Relaxed structures: TaCr2

In TaCr2, one Ta atom in 8 was replaced by Co or Re. All runs used one cell of 24 atoms, in which the atoms and the lattice relaxed.

Co substituting for Ta in TaCr2 (Fd-3m), 1 in 8, spin-polarized, relaxed in r2SCAN:
{"group": "P-43m", "cell": {"a": 6.856}, "sites": [["Co", "1a", 0, 0, 0], ["Cr", "4e", 0.3749, 0.3749, 0.6251], ["Cr", "12i", 0.1239, 0.1239, 0.6266], ["Ta", "3c", 0, 0.5, 0.5], ["Ta", "4e", 0.2435, 0.2435, 0.2435]]}

Co substituting for Ta in TaCr2 (Fd-3m), 1 in 8, spin-polarized, relaxed in PBEsol:
{"group": "P-43m", "cell": {"a": 6.813}, "sites": [["Co", "1a", 0, 0, 0], ["Cr", "4e", 0.3741, 0.3741, 0.6259], ["Cr", "12i", 0.1231, 0.1231, 0.6275], ["Ta", "3c", 0, 0.5, 0.5], ["Ta", "4e", 0.2449, 0.2449, 0.2449]]}

Re substituting for Ta in TaCr2 (Fd-3m), 1 in 8, relaxed in r2SCAN:
{"group": "P-43m", "cell": {"a": 6.867}, "sites": [["Cr", "4e", 0.3742, 0.3742, 0.6258], ["Cr", "12i", 0.1245, 0.1245, 0.6254], ["Re", "1a", 0, 0, 0], ["Ta", "3c", 0, 0.5, 0.5], ["Ta", "4e", 0.2472, 0.2472, 0.2472]]}

Re substituting for Ta in TaCr2 (Fd-3m), 1 in 8, relaxed in PBEsol:
{"group": "P-43m", "cell": {"a": 6.831}, "sites": [["Cr", "4e", 0.3743, 0.3743, 0.6257], ["Cr", "12i", 0.1243, 0.1243, 0.6259], ["Re", "1a", 0, 0, 0], ["Ta", "3c", 0, 0.5, 0.5], ["Ta", "4e", 0.2476, 0.2476, 0.2476]]}
